Magnetic moments of Co6SiBi4 (P63/mmc)

The starting structure is that of Rh6BSn4 (P63/mmc), with Rh replaced by Co, Sn replaced by Bi, and B replaced by Si.

VASP relaxed the atoms and the lattice in PBE, with PBE PAW potentials (Si, Co, Bi), a 520 eV cutoff, Gaussian smearing of 0.1 eV and 6×6×2 k-points along the computed cell's own vectors. The spins are collinear and spin–orbit coupling is left out, so no moment has an orbital part. An atom's moment is the part within a sphere round it, so the atoms' moments needn't add up to the cell's.

Computing times, on virtual CPUs of a shared server
Method | k-points | Work | Runs | Total CPU time
PBE (VASP) | 6×6×2 | 1 cell of 22 atoms, relaxed | 4 | 3.2 h
A total includes any relaxation, mostly from another method's geometry, and further runs for band edges, spin states, other properties or references, whose cells and meshes can differ.

A machine-learned potential finds that the relaxed structure, once disturbed, distorts and gains about 14 meV per atom or more. The PBE formation energy is against the pure elements, each relaxed by the same method, and has no fitted corrections. In a test on known compounds, such values lay typically 0.05 eV per atom from measured enthalpies, and over 0.18 in one case of ten.

The crystal is hexagonal (P63/mmc). Its 22-atom cell in extended XYZ format, in Å:
22
Lattice="5.4008 0 0 -2.7004 4.6772 0 0 0 15.2453" pbc="T T T"
Si 0 0 0
Si 0 0 7.623
Co -1.323 3.882 13.627
Co 0 1.59 13.627
Co 1.323 3.882 13.627
Co 1.377 0.795 6.004
Co 4.024 0.795 1.619
Co 4.024 0.795 6.004
Co -1.323 3.882 9.241
Co 1.377 0.795 1.619
Co 2.7 3.087 1.619
Co 0 1.59 9.241
Co 1.323 3.882 9.241
Co 2.7 3.087 6.004
Bi 0 0 3.811
Bi 0 0 11.434
Bi 2.7 1.559 3.811
Bi 0 3.118 11.434
Bi 2.7 1.559 14.281
Bi 0 3.118 6.658
Bi 0 3.118 0.965
Bi 2.7 1.559 8.587

Spin moments in μB, in the same order of atoms:
PBE: 0.00 0.00 0.00 0.00 0.00 0.00 0.00 0.00 0.00 0.00 0.00 0.00 0.00 0.00 0.00 0.00 0.00 0.00 0.00 0.00 0.00 0.00

Property | Method and value
Net spin moment of the 22-atom cell | PBE gives 0.00 μB
Formation energy | PBE gives 0.261 eV/atom
Volume | PBE gives 17.50 Å³ per atom

In PBE the state given has no atom with a moment of 0.1 μB or more, and no gap or one of under 0.1 eV. Its spins started with sizes of 2.5 μB on Co. The crystal was first relaxed from a start with parallel spins, and two other patterns of signs were then tried at that geometry. Both ended with much the same moments as the first. An order that wasn't tried may lie lower. The relaxation kept the symmetry of the atoms and their starting spins. Any distortions of under 0.02 Å were then averaged out.

As the formation energy is positive, the crystal is unstable against its elements in this method.